Relaxed structures: Pb3Hg5S8

In Pb3Hg5S8, every S atom was replaced by Se or Te. Each began in the structure of Pb3Hg5S8, and the atoms and the lattice relaxed within its symmetry.

Pb3Hg5Se8 (P3m1), unstable to distortion according to a learned potential, relaxed in PBEsol (VASP):
{"group": "P3m1", "cell": {"a": 4.363, "c": 31.206}, "sites": [["Hg", "1a", 0, 0, 0.1297], ["Hg", "1a", 0, 0, 0.3561], ["Hg", "1c", "2/3", "1/3", 0.0167], ["Hg", "1c", "2/3", "1/3", 0.2429], ["Hg", "1c", "2/3", "1/3", 0.7575], ["Pb", "1a", 0, 0, 0.6307], ["Pb", "1a", 0, 0, 0.8887], ["Pb", "1c", "2/3", "1/3", 0.4873], ["Se", "1a", 0, 0, 0.2168], ["Se", "1a", 0, 0, 0.4437], ["Se", "1a", 0, 0, 0.7306], ["Se", "1a", 0, 0, 0.9898], ["Se", "1c", "2/3", "1/3", 0.1036], ["Se", "1c", "2/3", "1/3", 0.3301], ["Se", "1c", "2/3", "1/3", 0.5855], ["Se", "1c", "2/3", "1/3", 0.8444]]}

Pb3Hg5Te8 (P3m1), unstable to distortion according to a learned potential, relaxed in PBEsol (VASP):
{"group": "P3m1", "cell": {"a": 4.61, "c": 33.362}, "sites": [["Hg", "1a", 0, 0, 0.1304], ["Hg", "1a", 0, 0, 0.3561], ["Hg", "1c", "2/3", "1/3", 0.0175], ["Hg", "1c", "2/3", "1/3", 0.2435], ["Hg", "1c", "2/3", "1/3", 0.7576], ["Pb", "1a", 0, 0, 0.631], ["Pb", "1a", 0, 0, 0.889], ["Pb", "1c", "2/3", "1/3", 0.4874], ["Te", "1a", 0, 0, 0.2166], ["Te", "1a", 0, 0, 0.4427], ["Te", "1a", 0, 0, 0.7303], ["Te", "1a", 0, 0, 0.9897], ["Te", "1c", "2/3", "1/3", 0.1035], ["Te", "1c", "2/3", "1/3", 0.3298], ["Te", "1c", "2/3", "1/3", 0.5851], ["Te", "1c", "2/3", "1/3", 0.8437]]}

Pb3Hg5Se8 (P3m1), held on the lattice of Pb3Hg5S8, relaxed in r2SCAN (VASP):
{"group": "P3m1", "cell": {"a": 4.226, "c": 30.317}, "sites": [["Hg", "1a", 0, 0, 0.1297], ["Hg", "1a", 0, 0, 0.3569], ["Hg", "1c", "2/3", "1/3", 0.0165], ["Hg", "1c", "2/3", "1/3", 0.2433], ["Hg", "1c", "2/3", "1/3", 0.7579], ["Pb", "1a", 0, 0, 0.6323], ["Pb", "1a", 0, 0, 0.8901], ["Pb", "1c", "2/3", "1/3", 0.4891], ["Se", "1a", 0, 0, 0.2162], ["Se", "1a", 0, 0, 0.4434], ["Se", "1a", 0, 0, 0.7294], ["Se", "1a", 0, 0, 0.9881], ["Se", "1c", "2/3", "1/3", 0.1027], ["Se", "1c", "2/3", "1/3", 0.3298], ["Se", "1c", "2/3", "1/3", 0.5849], ["Se", "1c", "2/3", "1/3", 0.8438]]}

Pb3Hg5Se8 (P3m1), held on the lattice of Pb3Hg5S8, relaxed in PBEsol (VASP):
{"group": "P3m1", "cell": {"a": 4.195, "c": 29.886}, "sites": [["Hg", "1a", 0, 0, 0.1295], ["Hg", "1a", 0, 0, 0.3575], ["Hg", "1c", "2/3", "1/3", 0.0159], ["Hg", "1c", "2/3", "1/3", 0.2434], ["Hg", "1c", "2/3", "1/3", 0.7575], ["Pb", "1a", 0, 0, 0.6325], ["Pb", "1a", 0, 0, 0.8901], ["Pb", "1c", "2/3", "1/3", 0.4898], ["Se", "1a", 0, 0, 0.2162], ["Se", "1a", 0, 0, 0.4441], ["Se", "1a", 0, 0, 0.7289], ["Se", "1a", 0, 0, 0.9877], ["Se", "1c", "2/3", "1/3", 0.1024], ["Se", "1c", "2/3", "1/3", 0.3301], ["Se", "1c", "2/3", "1/3", 0.5849], ["Se", "1c", "2/3", "1/3", 0.8435]]}
